Relaxed structures: CrPd9Au2

In CrPd9Au2, one Au atom in 4 was replaced by Zn, Ag or In. All runs used one cell of 24 atoms, in which the atoms and the lattice relaxed.

CrPd9Au2 (P4/mmm), spin-polarized, not the ground state, relaxed in HSE06 (doubtful):
{"group": "P4/mmm", "cell": {"a": 3.944, "c": 11.832}, "sites": [["Au", "2g", 0, 0, 0.3306], ["Cr", "1a", 0, 0, 0], ["Pd", "1c", 0.5, 0.5, 0], ["Pd", "2e", 0, 0.5, 0.5], ["Pd", "2h", 0.5, 0.5, 0.3275], ["Pd", "4i", 0, 0.5, 0.1588]]}

Zn substituting for Au in CrPd9Au2 (P4/mmm), 1 in 4, spin-polarized, not the ground state, relaxed in r2SCAN:
{"group": "I4mm", "cell": {"a": 5.539, "c": 23.615}, "sites": [["Au", "2a", 0, 0, 0.3338], ["Au", "2a", 0, 0, 0.6654], ["Au", "2a", 0, 0, 0.8334], ["Cr", "2a", 0, 0, 0.0006], ["Cr", "2a", 0, 0, 0.5005], ["Pd", "4b", 0, 0.5, 0.001], ["Pd", "4b", 0, 0.5, 0.1646], ["Pd", "4b", 0, 0.5, 0.3344], ["Pd", "8c", 0.2471, 0.2471, 0.2481], ["Pd", "8c", 0.2471, 0.2471, 0.0815], ["Pd", "8c", 0.2498, 0.2498, 0.9203], ["Zn", "2a", 0, 0, 0.1667]]}

Zn substituting for Au in CrPd9Au2 (P4/mmm), 1 in 4, spin-polarized, not the ground state, relaxed in PBEsol:
{"group": "I4mm", "cell": {"a": 5.485, "c": 23.362}, "sites": [["Au", "2a", 0, 0, 0.3342], ["Au", "2a", 0, 0, 0.6651], ["Au", "2a", 0, 0, 0.8338], ["Cr", "2a", 0, 0, 0.0007], ["Cr", "2a", 0, 0, 0.5004], ["Pd", "4b", 0, 0.5, 0.0008], ["Pd", "4b", 0, 0.5, 0.1644], ["Pd", "4b", 0, 0.5, 0.3347], ["Pd", "8c", 0.2474, 0.2474, 0.0806], ["Pd", "8c", 0.2476, 0.2476, 0.2484], ["Pd", "8c", 0.2498, 0.2498, 0.9209], ["Zn", "2a", 0, 0, 0.1664]]}

Zn substituting for Au in CrPd9Au2 (P4/mmm), 1 in 4, spin-polarized, not the ground state, relaxed in HSE06 (doubtful):
{"group": "I4mm", "cell": {"a": 5.552, "c": 23.671}, "sites": [["Au", "2a", 0, 0, 0.3339], ["Au", "2a", 0, 0, 0.6653], ["Au", "2a", 0, 0, 0.8338], ["Cr", "2a", 0, 0, 0.0003], ["Cr", "2a", 0, 0, 0.5001], ["Pd", "4b", 0, 0.5, 0.0013], ["Pd", "4b", 0, 0.5, 0.1639], ["Pd", "4b", 0, 0.5, 0.3347], ["Pd", "8c", 0.2473, 0.2473, 0.0814], ["Pd", "8c", 0.2475, 0.2475, 0.248], ["Pd", "8c", 0.2498, 0.2498, 0.9206], ["Zn", "2a", 0, 0, 0.1668]]}

Ag substituting for Au in CrPd9Au2 (P4/mmm), 1 in 4, spin-polarized, not the ground state, relaxed in r2SCAN:
{"group": "I4mm", "cell": {"a": 5.555, "c": 23.705}, "sites": [["Ag", "2a", 0, 0, 0.1654], ["Au", "2a", 0, 0, 0.3341], ["Au", "2a", 0, 0, 0.6655], ["Au", "2a", 0, 0, 0.8349], ["Cr", "2a", 0, 0, 0.0003], ["Cr", "2a", 0, 0, 0.4998], ["Pd", "4b", 0, 0.5, 0.0002], ["Pd", "4b", 0, 0.5, 0.1645], ["Pd", "4b", 0, 0.5, 0.3353], ["Pd", "8c", 0.2498, 0.2498, 0.7498], ["Pd", "8c", 0.2499, 0.2499, 0.4204], ["Pd", "8c", 0.2499, 0.2499, 0.5798]]}

Ag substituting for Au in CrPd9Au2 (P4/mmm), 1 in 4, spin-polarized, not the ground state, relaxed in PBEsol:
{"group": "I4mm", "cell": {"a": 5.498, "c": 23.453}, "sites": [["Ag", "2a", 0, 0, 0.1651], ["Au", "2a", 0, 0, 0.3345], ["Au", "2a", 0, 0, 0.6652], ["Au", "2a", 0, 0, 0.835], ["Cr", "2a", 0, 0, 0.0004], ["Cr", "2a", 0, 0, 0.4998], ["Pd", "4b", 0, 0.5, 0.0001], ["Pd", "4b", 0, 0.5, 0.1643], ["Pd", "4b", 0, 0.5, 0.3355], ["Pd", "8c", 0.2499, 0.2499, 0.7498], ["Pd", "8c", 0.25, 0.25, 0.421], ["Pd", "8c", 0.25, 0.25, 0.5791]]}

In substituting for Au in CrPd9Au2 (P4/mmm), 1 in 4, spin-polarized, not the ground state, relaxed in r2SCAN:
{"group": "I4mm", "cell": {"a": 5.564, "c": 23.768}, "sites": [["Au", "2a", 0, 0, 0.3343], ["Au", "2a", 0, 0, 0.6655], ["Au", "2a", 0, 0, 0.835], ["Cr", "2a", 0, 0, 0.499], ["Cr", "2a", 0, 0, 0], ["In", "2a", 0, 0, 0.1663], ["Pd", "4b", 0, 0.5, 0.1646], ["Pd", "4b", 0, 0.5, 0.3355], ["Pd", "4b", 0, 0.5, 0.4999], ["Pd", "8c", 0.2497, 0.2497, 0.0796], ["Pd", "8c", 0.25, 0.25, 0.2502], ["Pd", "8c", 0.25, 0.25, 0.4202]]}

In substituting for Au in CrPd9Au2 (P4/mmm), 1 in 4, spin-polarized, not the ground state, relaxed in PBEsol:
{"group": "I4mm", "cell": {"a": 5.51, "c": 23.51}, "sites": [["Au", "2a", 0, 0, 0.3347], ["Au", "2a", 0, 0, 0.6652], ["Au", "2a", 0, 0, 0.8355], ["Cr", "2a", 0, 0, 0.499], ["Cr", "2a", 0, 0, 0], ["In", "2a", 0, 0, 0.1662], ["Pd", "4b", 0, 0.5, 0.1644], ["Pd", "4b", 0, 0.5, 0.3358], ["Pd", "4b", 0, 0.5, 0.4997], ["Pd", "8c", 0.2495, 0.2495, 0.7504], ["Pd", "8c", 0.2499, 0.2499, 0.0786], ["Pd", "8c", 0.25, 0.25, 0.4209]]}

In substituting for Au in CrPd9Au2 (P4/mmm), 1 in 4, spin-polarized, not the ground state, relaxed in HSE06 (doubtful):
{"group": "I4mm", "cell": {"a": 5.573, "c": 23.831}, "sites": [["Au", "2a", 0, 0, 0.3345], ["Au", "2a", 0, 0, 0.6652], ["Au", "2a", 0, 0, 0.8351], ["Cr", "2a", 0, 0, 0.499], ["Cr", "2a", 0, 0, 0.9998], ["In", "2a", 0, 0, 0.1663], ["Pd", "4b", 0, 0.5, 0.1642], ["Pd", "4b", 0, 0.5, 0.336], ["Pd", "4b", 0, 0.5, 0.4999], ["Pd", "8c", 0.2496, 0.2496, 0.0794], ["Pd", "8c", 0.2498, 0.2498, 0.2501], ["Pd", "8c", 0.25, 0.25, 0.4204]]}
